Y2GaInN4 (I-4m2)

Y2GaInN4 was derived from Y2ScInN4 (I-4m2; itself made from ScN by substitution) by replacing Sc by Ga.

PBE: plane-wave DFT (VASP), gave the structure
HSEsol: hybrid DFT (VASP), at the PBE geometry
PET-MAD-S 1.6: machine-learned potential, relaxed for itself
MS2: meta-GGA DFT (VASP), relaxed for itself

Computing times, on virtual CPUs of a shared server
Method | k-points | One run
PBE (VASP) | 7×7×7 | 2.1 min on 1 CPU
MS2 (VASP) | 7×7×7 | 4.7 min on 2 CPUs
HSEsol (VASP) | 4×4×4 | 24 min on 6 CPUs
PET-MAD-S 1.6 | n/a | under 1 s on 1 CPU
One run is the wall time to compute the 8-atom cell from scratch, at fixed geometry with those k-points, plus any analysis of its bands, orbitals and charges, which differs between methods.

A machine-learned potential finds that this structure, once disturbed, distorts and gains at least 38 meV per atom. In PBE, the valence edge lies off the points of symmetry and was only roughly located, which at times puts the hole mass 10% or more off.

Property | Method and value
Band gap (eV) | PBE gives 1.39, HSEsol gives 2.34, MS2 gives 1.65
Formation energy (eV/atom) | PBE gives −0.717, PET-MAD-S 1.6 gives −0.962, MS2 gives −0.834
Volume per atom (Å³) | PBE gives 13.34, PET-MAD-S 1.6 gives 13.01, MS2 gives 13.01
Harmonic-mean electron mass (m_e) | PBE gives 0.207, MS2 gives 0.216
Harmonic-mean hole mass (m_e) | PBE gives 0.82, MS2 gives 0.85
Long-wavelength refractive index | PBE gives 3.05

In PBE the gap is indirect; the valence edge is mainly N p; the conduction edge is mainly N s, Ga s and N p.

At 0 K, PBE finds it unstable, with imaginary vibration at the zone centre (down to 205i cm⁻¹).

The crystal is tetragonal (I-4m2). Its primitive cell in POSCAR format:
Y2GaInN4
1.0
-2.4382 2.4382 4.4876
2.4382 -2.4382 4.4876
2.4382 2.4382 -4.4876
N Ga Y In
4 1 2 1
Direct
0.7315 0.7315 0
0.4959 0.9959 0.5
0.2685 0.2685 0
0.0041 0.5041 0.5
0.5 0.5 0
0 0 0
0.75 0.25 0.5
0.25 0.75 0.5

Y has 6 N at 2.28 to 2.44 Å; In has 6 N at 2.21 to 2.44 Å; Ga has 6 N at 2.08 to 2.44 Å.